Relaxed structures: Cu3AgO4

In Cu3AgO4, a fraction x of the Cu atoms was replaced by Li. Every composition used one cell of 8 atoms with 3 of these sites, and the atoms and the lattice relaxed.

Cu3AgO4 (Pmmm), relaxed in OFR2 (VASP):
{"group": "Pmmm", "cell": {"a": 3.064, "b": 5.283, "c": 5.705}, "sites": [["Ag", "1f", 0.5, 0.5, 0], ["Cu", "1h", 0.5, 0.5, 0.5], ["Cu", "2q", 0, 0, 0.2592], ["O", "2m", 0, 0.2246, 0], ["O", "2n", 0, 0.2557, 0.5]]}

LiCu2AgO4 (Pmm2), relaxed in PBEsol (our DFT code):
{"group": "Pmm2", "cell": {"a": 2.981, "b": 5.181, "c": 5.779}, "sites": [["Ag", "1d", 0.5, 0.5, 0.9931], ["Cu", "1a", 0, 0, 0.7402], ["Cu", "1d", 0.5, 0.5, 0.5079], ["Li", "1a", 0, 0, 0.2587], ["O", "2g", 0, 0.2315, 0.9902], ["O", "2g", 0, 0.2593, 0.5099]]}

LiCu2AgO4 (Pmm2), relaxed in OFR2 (VASP):
{"group": "Pmm2", "cell": {"a": 2.982, "b": 5.197, "c": 5.767}, "sites": [["Ag", "1d", 0.5, 0.5, 0.9947], ["Cu", "1a", 0, 0, 0.7404], ["Cu", "1d", 0.5, 0.5, 0.507], ["Li", "1a", 0, 0, 0.2574], ["O", "2g", 0, 0.2313, 0.9909], ["O", "2g", 0, 0.2591, 0.5093]]}

Li2CuAgO4 (Pmm2), unstable to distortion according to a learned potential, relaxed in PBEsol (our DFT code):
{"group": "Pmm2", "cell": {"a": 3.068, "b": 5.097, "c": 5.756}, "sites": [["Ag", "1d", 0.5, 0.5, 0.9767], ["Cu", "1a", 0, 0, 0.7367], ["Li", "1a", 0, 0, 0.2703], ["Li", "1d", 0.5, 0.5, 0.5064], ["O", "2g", 0, 0.2365, 0.9867], ["O", "2g", 0, 0.2463, 0.5182]]}

Li2CuAgO4 (Pmm2), unstable to distortion according to a learned potential, relaxed in OFR2 (VASP):
{"group": "Pmm2", "cell": {"a": 3.066, "b": 5.106, "c": 5.746}, "sites": [["Ag", "1d", 0.5, 0.5, 0.9794], ["Cu", "1a", 0, 0, 0.736], ["Li", "1a", 0, 0, 0.2684], ["Li", "1d", 0.5, 0.5, 0.5079], ["O", "2g", 0, 0.2363, 0.9877], ["O", "2g", 0, 0.2472, 0.5165]]}

Li3AgO4 (Pmmm), unstable to distortion according to a learned potential, relaxed in PBEsol (our DFT code):
{"group": "Pmmm", "cell": {"a": 3.119, "b": 4.831, "c": 6.491}, "sites": [["Ag", "1f", 0.5, 0.5, 0], ["Li", "1h", 0.5, 0.5, 0.5], ["Li", "2q", 0, 0, 0.2291], ["O", "2m", 0, 0.243, 0], ["O", "2n", 0, 0.154, 0.5]]}

Li3AgO4 (Pmmm), unstable to distortion according to a learned potential, relaxed in OFR2 (VASP):
{"group": "Pmmm", "cell": {"a": 3.115, "b": 4.808, "c": 6.492}, "sites": [["Ag", "1f", 0.5, 0.5, 0], ["Li", "1h", 0.5, 0.5, 0.5], ["Li", "2q", 0, 0, 0.2328], ["O", "2m", 0, 0.2411, 0], ["O", "2n", 0, 0.1597, 0.5]]}
